Relaxed structures: InP

A uniaxial stress strained InP along [111]. Positive strain is tensile. The atoms and the rest of the lattice relaxed, so that the only stress is the imposed one.

InP (Fm-3m), relaxed in optB86b-vdW (VASP):
{"group": "Fm-3m", "cell": {"a": 5.511}, "sites": [["In", "4a", 0, 0, 0], ["P", "4b", 0, 0, 0.5]]}

InP (Fm-3m), relaxed in revTPSS (VASP):
{"group": "Fm-3m", "cell": {"a": 5.481}, "sites": [["In", "4a", 0, 0, 0], ["P", "4b", 0, 0, 0.5]]}

InP (Fm-3m), relaxed in M06-SX (VASP):
{"group": "Fm-3m", "cell": {"a": 5.455}, "sites": [["In", "4a", 0, 0, 0], ["P", "4b", 0, 0, 0.5]]}

InP (Fm-3m), relaxed in LDA (SIESTA):
{"group": "Fm-3m", "cell": {"a": 5.435}, "sites": [["In", "4a", 0, 0, 0], ["P", "4b", 0, 0, 0.5]]}

InP (Fm-3m), -0.75% uniaxial strain along [111], relaxed in r2SCAN (our DFT code):
{"group": "R-3m", "cell": {"a": 3.895, "c": 9.447}, "sites": [["In", "3a", 0, 0, 0], ["P", "3b", 0, 0, 0.5]]}

InP (Fm-3m), -0.75% uniaxial strain along [111], relaxed in PBEsol (our DFT code):
{"group": "R-3m", "cell": {"a": 3.868, "c": 9.382}, "sites": [["In", "3a", 0, 0, 0], ["P", "3b", 0, 0, 0.5]]}

InP (Fm-3m), -0.75% uniaxial strain along [111], relaxed in r2SCAN-L (VASP):
{"group": "R-3m", "cell": {"a": 3.904, "c": 9.468}, "sites": [["In", "3a", 0, 0, 0], ["P", "3b", 0, 0, 0.5]]}

InP (Fm-3m), -0.75% uniaxial strain along [111], relaxed in revTPSS (VASP):
{"group": "R-3m", "cell": {"a": 3.885, "c": 9.422}, "sites": [["In", "3a", 0, 0, 0], ["P", "3b", 0, 0, 0.5]]}

InP (Fm-3m), -0.75% uniaxial strain along [111], relaxed in M06-SX (VASP):
{"group": "R-3m", "cell": {"a": 3.867, "c": 9.378}, "sites": [["In", "3a", 0, 0, 0], ["P", "3b", 0, 0, 0.5]]}

InP (Fm-3m), -0.75% uniaxial strain along [111], relaxed in HSE06 (our DFT code):
{"group": "R-3m", "cell": {"a": 3.884, "c": 9.42}, "sites": [["In", "3a", 0, 0, 0], ["P", "3b", 0, 0, 0.5]]}

InP (Fm-3m), -0.75% uniaxial strain along [111], relaxed in LDA (SIESTA):
{"group": "R-3m", "cell": {"a": 3.853, "c": 9.344}, "sites": [["In", "3a", 0, 0, 0], ["P", "3b", 0, 0, 0.5]]}

InP (Fm-3m), -1.5% uniaxial strain along [111], relaxed in r2SCAN (our DFT code):
{"group": "R-3m", "cell": {"a": 3.904, "c": 9.376}, "sites": [["In", "3a", 0, 0, 0], ["P", "3b", 0, 0, 0.5]]}

InP (Fm-3m), -1.5% uniaxial strain along [111], relaxed in PBEsol (our DFT code):
{"group": "R-3m", "cell": {"a": 3.878, "c": 9.311}, "sites": [["In", "3a", 0, 0, 0], ["P", "3b", 0, 0, 0.5]]}

InP (Fm-3m), -1.5% uniaxial strain along [111], relaxed in r2SCAN-L (VASP):
{"group": "R-3m", "cell": {"a": 3.913, "c": 9.397}, "sites": [["In", "3a", 0, 0, 0], ["P", "3b", 0, 0, 0.5]]}

InP (Fm-3m), -1.5% uniaxial strain along [111], relaxed in revTPSS (VASP):
{"group": "R-3m", "cell": {"a": 3.896, "c": 9.351}, "sites": [["In", "3a", 0, 0, 0], ["P", "3b", 0, 0, 0.5]]}

InP (Fm-3m), -1.5% uniaxial strain along [111], relaxed in M06-SX (VASP):
{"group": "R-3m", "cell": {"a": 3.878, "c": 9.307}, "sites": [["In", "3a", 0, 0, 0], ["P", "3b", 0, 0, 0.5]]}

InP (Fm-3m), -1.5% uniaxial strain along [111], relaxed in HSE06 (our DFT code):
{"group": "R-3m", "cell": {"a": 3.894, "c": 9.348}, "sites": [["In", "3a", 0, 0, 0], ["P", "3b", 0, 0, 0.5]]}

InP (Fm-3m), -1.5% uniaxial strain along [111], relaxed in LDA (SIESTA):
{"group": "R-3m", "cell": {"a": 3.862, "c": 9.273}, "sites": [["In", "3a", 0, 0, 0], ["P", "3b", 0, 0, 0.5]]}

InP (Fm-3m), -2.25% uniaxial strain along [111], relaxed in r2SCAN (our DFT code):
{"group": "R-3m", "cell": {"a": 3.913, "c": 9.305}, "sites": [["In", "3a", 0, 0, 0], ["P", "3b", 0, 0, 0.5]]}

InP (Fm-3m), -2.25% uniaxial strain along [111], relaxed in PBEsol (our DFT code):
{"group": "R-3m", "cell": {"a": 3.888, "c": 9.24}, "sites": [["In", "3a", 0, 0, 0], ["P", "3b", 0, 0, 0.5]]}

InP (Fm-3m), -2.25% uniaxial strain along [111], relaxed in optB86b-vdW (VASP):
{"group": "R-3m", "cell": {"a": 3.926, "c": 9.331}, "sites": [["In", "3a", 0, 0, 0], ["P", "3b", 0, 0, 0.5]]}

InP (Fm-3m), -2.25% uniaxial strain along [111], relaxed in r2SCAN-L (VASP):
{"group": "R-3m", "cell": {"a": 3.924, "c": 9.325}, "sites": [["In", "3a", 0, 0, 0], ["P", "3b", 0, 0, 0.5]]}

InP (Fm-3m), -2.25% uniaxial strain along [111], relaxed in revTPSS (VASP):
{"group": "R-3m", "cell": {"a": 3.907, "c": 9.279}, "sites": [["In", "3a", 0, 0, 0], ["P", "3b", 0, 0, 0.5]]}

InP (Fm-3m), -2.25% uniaxial strain along [111], relaxed in M06-SX (VASP):
{"group": "R-3m", "cell": {"a": 3.892, "c": 9.236}, "sites": [["In", "3a", 0, 0, 0], ["P", "3b", 0, 0, 0.5]]}

InP (Fm-3m), -2.25% uniaxial strain along [111], relaxed in HSE06 (our DFT code):
{"group": "R-3m", "cell": {"a": 3.904, "c": 9.277}, "sites": [["In", "3a", 0, 0, 0], ["P", "3b", 0, 0, 0.5]]}

InP (Fm-3m), -2.25% uniaxial strain along [111], relaxed in LDA (SIESTA):
{"group": "R-3m", "cell": {"a": 3.872, "c": 9.203}, "sites": [["In", "3a", 0, 0, 0], ["P", "3b", 0, 0, 0.5]]}

InP (Fm-3m), -2.25% uniaxial strain along [111], other dimensions held, relaxed in r2SCAN (our DFT code):
{"group": "R-3m", "cell": {"a": 3.886, "c": 9.305}, "sites": [["In", "3a", 0, 0, 0], ["P", "3b", 0, 0, 0.5]]}

InP (Fm-3m), -2.25% uniaxial strain along [111], other dimensions held, relaxed in PBEsol (our DFT code):
{"group": "R-3m", "cell": {"a": 3.859, "c": 9.24}, "sites": [["In", "3a", 0, 0, 0], ["P", "3b", 0, 0, 0.5]]}

InP (Fm-3m), -2.25% uniaxial strain along [111], other dimensions held, relaxed in r2SCAN-L (VASP):
{"group": "R-3m", "cell": {"a": 3.895, "c": 9.325}, "sites": [["In", "3a", 0, 0, 0], ["P", "3b", 0, 0, 0.5]]}

InP (Fm-3m), -2.25% uniaxial strain along [111], other dimensions held, relaxed in revTPSS (VASP):
{"group": "R-3m", "cell": {"a": 3.876, "c": 9.279}, "sites": [["In", "3a", 0, 0, 0], ["P", "3b", 0, 0, 0.5]]}

InP (Fm-3m), -2.25% uniaxial strain along [111], other dimensions held, relaxed in M06-SX (VASP):
{"group": "R-3m", "cell": {"a": 3.857, "c": 9.236}, "sites": [["In", "3a", 0, 0, 0], ["P", "3b", 0, 0, 0.5]]}

InP (Fm-3m), -2.25% uniaxial strain along [111], other dimensions held, relaxed in HSE06 (our DFT code):
{"group": "R-3m", "cell": {"a": 3.875, "c": 9.277}, "sites": [["In", "3a", 0, 0, 0], ["P", "3b", 0, 0, 0.5]]}

InP (Fm-3m), -2.25% uniaxial strain along [111], other dimensions held, relaxed in LDA (SIESTA):
{"group": "R-3m", "cell": {"a": 3.844, "c": 9.203}, "sites": [["In", "3a", 0, 0, 0], ["P", "3b", 0, 0, 0.5]]}
